Relaxed structures: Cu3PSe4

In Cu3PSe4, every Se atom was replaced by O or Te. Each began in the structure of Cu3PSe4, and the atoms and the lattice relaxed within its symmetry.

Cu3PSe4 (P-43m), relaxed in PBEsol (our DFT code):
{"group": "P-43m", "cell": {"a": 5.441}, "sites": [["Cu", "3c", 0, 0.5, 0.5], ["P", "1a", 0, 0, 0], ["Se", "4e", 0.249, 0.249, 0.249]]}

Cu3PSe4 (P-43m), relaxed in SG4 (VASP):
{"group": "P-43m", "cell": {"a": 5.437}, "sites": [["Cu", "3c", 0, 0.5, 0.5], ["P", "1a", 0, 0, 0], ["Se", "4e", 0.2478, 0.2478, 0.2478]]}

Cu3PSe4 (P-43m), relaxed in r2SCAN+SOC (our DFT code):
{"group": "P-43m", "cell": {"a": 5.475}, "sites": [["Cu", "3c", 0, 0.5, 0.5], ["P", "1a", 0, 0, 0], ["Se", "4e", 0.2456, 0.2456, 0.2456]]}

Cu3PSe4 (P-43m), relaxed in LDA (CP2K):
{"group": "P-43m", "cell": {"a": 5.419}, "sites": [["Cu", "3c", 0, 0.5, 0.5], ["P", "1a", 0, 0, 0], ["Se", "4e", 0.2494, 0.2494, 0.2494]]}

Cu3PTe4 (P-43m), relaxed in SG4 (VASP):
{"group": "P-43m", "cell": {"a": 5.844}, "sites": [["Cu", "3c", 0, 0.5, 0.5], ["P", "1a", 0, 0, 0], ["Te", "4e", 0.2569, 0.2569, 0.2569]]}

Cu3PTe4 (P-43m), relaxed in r2SCAN+SOC (our DFT code):
{"group": "P-43m", "cell": {"a": 5.905}, "sites": [["Cu", "3c", 0, 0.5, 0.5], ["P", "1a", 0, 0, 0], ["Te", "4e", 0.2557, 0.2557, 0.2557]]}

Cu3PTe4 (P-43m), relaxed in LDA (CP2K):
{"group": "P-43m", "cell": {"a": 5.85}, "sites": [["Cu", "3c", 0, 0.5, 0.5], ["P", "1a", 0, 0, 0], ["Te", "4e", 0.2575, 0.2575, 0.2575]]}
